Computed properties of Ag4AlGa3Te8 (C2)

Ag4AlGa3Te8 was modelled from AgGaS2 (Cc) by replacing 25% of the Ga by Al in an ordered pattern, then replacing S by Te.

How was it computed?
The geometry is from HSE06 (VASP, 450 eV cutoff) under symmetry constraints. Values from r2SCAN (VASP) follow a separate relaxation.

Computing times, on virtual CPUs of a shared Intel Xeon server
Method | k-points | One run
HSE06 (VASP) | 3×3×2 | 18 min on 16 CPUs
r2SCAN (VASP) | 4×4×3 | 4.8 min on 6 CPUs
OFR2 (VASP) | 4×4×3 | 5.8 min on 2 CPUs
SCAN (VASP) | 4×4×3 | 13 min on 2 CPUs
N12-SX (VASP) | 2×2×2 | 3.7 min on 12 CPUs
One run is the wall time to compute the 16-atom cell from scratch, at fixed geometry with those k-points, plus any analysis of its bands, orbitals and charges, which differs between methods. Semilocal runs correct the energies, forces and stresses of HSE06 (VASP) for a coarse k-mesh, and a single run's time leaves them out.

Spin-orbit coupling is left out of the properties listed below, though the crystal holds Te. The HSE06 k-mesh is coarse, which can put its gap about 0.05 eV off.

Where are the atoms?
The crystal is monoclinic (C2). Its primitive cell in POSCAR format:
Ag4AlGa3Te8
1.0
-0.0485 -4.5088 -6.0648
-0.0487 4.5088 -6.0648
9.0172 -0.0002 -0.0722
Te Al Ga Ag
8 1 3 4
Direct
0.9886 0.761 0.4976
0.4907 0.2606 0.9982
0.5121 0.74 0.2475
0.0108 0.2399 0.7488
0.4899 0.7608 0.7688
0.99 0.2621 0.2701
0.011 0.7386 0.02
0.5106 0.2407 0.5193
0.8754 0.6254 0.2588
0.3754 0.1254 0.7588
0.3756 0.6252 0.0083
0.8752 0.1256 0.5092
0.3749 0.6264 0.5081
0.8764 0.1249 0.0094
0.3761 0.1261 0.2588
0.8752 0.6252 0.7588

What does the calculation predict?
Method | Band gap (eV) | Formation energy (eV/atom) | Volume per atom (Å³)
HSE06 | 1.35 | −0.427 | 30.82
r2SCAN | 0.88 | −0.366 | 30.66

In HSE06 the gap is direct; the valence edge is mainly Te p; the conduction edge is mainly Te s and Ga s. WC in the program GPAW disagrees on the band gap, giving 0.39 eV. Local-orbital PBEsol+D3 in the program GPAW disagrees on the band gap, giving 0.41 eV.

What is known of its stability?
At 0 K, the machine-learned potential SevenNet-l3i5 finds no imaginary vibration in a supercell of 64 atoms.